Monoclinic SbAl3PAs3 from first principles

This crystal was modelled from InAl3PAs3 (Pm; itself made from AlAs by substitution) by replacing In by Sb.

PBEsol: plane-wave DFT (VASP), gave the structure
PET-OMAD-S: machine-learned potential, relaxed for itself
LDA: plane-wave DFT (GPAW), relaxed for itself

Computing times, on virtual CPUs of a shared server
Method | k-points | One run
PBEsol (VASP) | 4×7×4 | not given
LDA (GPAW) | 4×7×4 | 3.6 min on 2 CPUs
mBJ (VASP) | 4×7×4 | not given
PET-OMAD-S | n/a | under 1 s on 1 CPU
One run is the wall time to compute the 8-atom cell from scratch, at fixed geometry with those k-points, plus any analysis of its bands, orbitals and charges, which differs between methods.

The formation energy's elemental references include orthorhombic P.

The crystal is monoclinic (Pm). Its primitive cell in JSON:
{"lattice_angstrom": [[-0.5202, 0.0, -6.9275], [0.0, 3.9623, 0.0], [6.8278, 0.0, 0.5421]], "species": ["Al", "Al", "Al", "P", "As", "As", "As", "Sb"], "fractional": [[0.4835, 0.0, 0.8726], [0.9857, 0.0, 0.1483], [0.5306, 0.5, 0.3515], [0.65, 0.0, 0.2071], [0.5912, 0.5, 0.7176], [0.1173, 0.0, 0.8326], [0.1711, 0.5, 0.2745], [0.9666, 0.5, 0.5957]]}

Sb has 4 As at 2.67 to 2.86 Å.

At 0 K, PBEsol finds no imaginary vibration at the zone centre.

Property | PBEsol | PET-OMAD-S | LDA
Formation energy (eV/atom) | −0.202 | −0.205 | −0.225
Volume per atom (Å³) | 23.29 | 22.93 | 22.73
Bulk modulus (GPa) | 52 | 53 | n/a
Highest TO phonon at Γ (cm⁻¹) | 395 | 392 | n/a

It has no band gap in PBEsol. The tight-binding model GFN1-xTB has no result, as it relaxes the crystal to another structure.